Crystal record: TiTaW2Mo4 (R-3m)

The starting structure is that of TiWMo2 (Fm-3m), with 1/2 of the Ti replaced by Ta in one ordered arrangement.

How was it computed?
VASP relaxed the cell in PBEsol, with PBE PAW potentials (Ti_sv, Mo_sv, Ta_pv, W_sv), a 450 eV cutoff, Gaussian smearing of 0.1 eV. A copy was also relaxed with the machine-learned potential SevenNet-0.

Computing times, on virtual CPUs of a shared server
Method | k-points | One run
PBEsol (VASP) | 9×9×9 | 3.2 min on 2 CPUs
SevenNet-0 | n/a | under 1 s on 1 CPU
One run is the wall time to compute the 8-atom cell from scratch, at fixed geometry with those k-points, plus any analysis of its bands, orbitals and charges, which differs between methods.

The density of states is a broadened average over interpolated bands, and can be 20% or more from the value at the Fermi level itself. The k-mesh alone can make changes of about 3% in the density of states, so its trend here is hardly resolved.

Where are the atoms?
The crystal is trigonal (R-3m). Its primitive cell in JSON:
{"lattice_angstrom": [[2.2269, -3.8571, 0.0], [2.2269, 3.8571, 0.0], [-2.2269, 1.2857, 7.2771]], "species": ["Ti", "Mo", "Mo", "Mo", "Mo", "Ta", "W", "W"], "fractional": [[0.0, 0.5, 0.5], [0.7493, 0.8746, 0.6239], [0.2507, 0.1254, 0.3761], [0.7507, 0.3753, 0.126], [0.2493, 0.6247, 0.874], [0.0, 0.0, 0.0], [0.4981, 0.249, 0.7471], [0.5019, 0.751, 0.2529]]}

What does the calculation predict?
Property | PBEsol | SevenNet-0
Formation energy (eV/atom) | −0.143 | −0.250
Volume per atom (Å³) | 15.63 | 16.21
Bulk modulus (GPa) | n/a | 248
Density of states at E_F (states/eV per atom) | 0.61 | n/a

It has no band gap in PBEsol.

What is known of its stability?
At 0 K, SevenNet-0 finds no imaginary vibration in a supercell of 64 atoms.